Crystal record: La2Rh4CuBi3 (P-4m2)

This crystal was built from La2Rh4NiAs3 (P-4m2) by replacing Ni by Fe, then replacing As by Bi, then replacing Fe by Cu.

The DFT code relaxed the cell in r2SCAN, with the DFT code's soft PAW datasets, plane waves to 500 eV, Gaussian smearing of 0.1 eV. A copy was also relaxed with the hybrid HSE06 and PBEsol.

Computing times, on virtual CPUs of a shared AMD EPYC server
Method | k-points | One run
r2SCAN | 7×7×3 | 64 s on 1 CPU
PBEsol | 7×7×3 | 39 s on 1 CPU
r2SCAN (second run) | 7×7×3 | 48 s on 1 CPU
HISS | 7×7×3 | 87 s on 6 CPUs
HSE06 | 7×7×3 | 83 s on 6 CPUs
One run is the wall time to compute the 10-atom cell from scratch, at fixed geometry with those k-points, plus any analysis of its bands, orbitals and charges, which differs between methods.

r2SCAN: This metal's shear constants change too much with the k-mesh or smearing to give. HSE06 tends to make a metal's bands too wide and its moments too large, so a GGA is often nearer to measurement. The density of states is a broadened average over interpolated bands, and can be 20% or more from the value at the Fermi level itself.

The crystal is tetragonal (P-4m2). Its primitive cell in POSCAR format:
La2Rh4CuBi3
1.0
4.4397 0 0
0 4.4397 0
0 0 11.1488
Cu Bi Rh La
1 3 4 2
Direct
0 0 0
0.5 0.5 0
0 0.5 0.6365
0.5 0 0.3635
0.5 0.5 0.5
0 0 0.5
0 0.5 0.872
0.5 0 0.128
0 0.5 0.2323
0.5 0 0.7677

Formation energy (eV/atom): r2SCAN gives −0.531, HSE06 gives −0.678, PBEsol gives −0.449
Volume per atom (Å³): r2SCAN gives 21.98, HSE06 gives 21.69, PBEsol gives 21.39
Bulk modulus (GPa): r2SCAN gives 112, PBEsol gives 116
Density of states at E_F (states/eV per atom): r2SCAN gives 0.55, HSE06 gives 0.37, PBEsol gives 0.58
Shear modulus (GPa): PBEsol gives 22
Debye temperature from elasticity (K): PBEsol gives 175

It has no band gap in r2SCAN. It has none in HISS or HSE06 either.

At 0 K, PBEsol finds no imaginary vibration at the zone centre.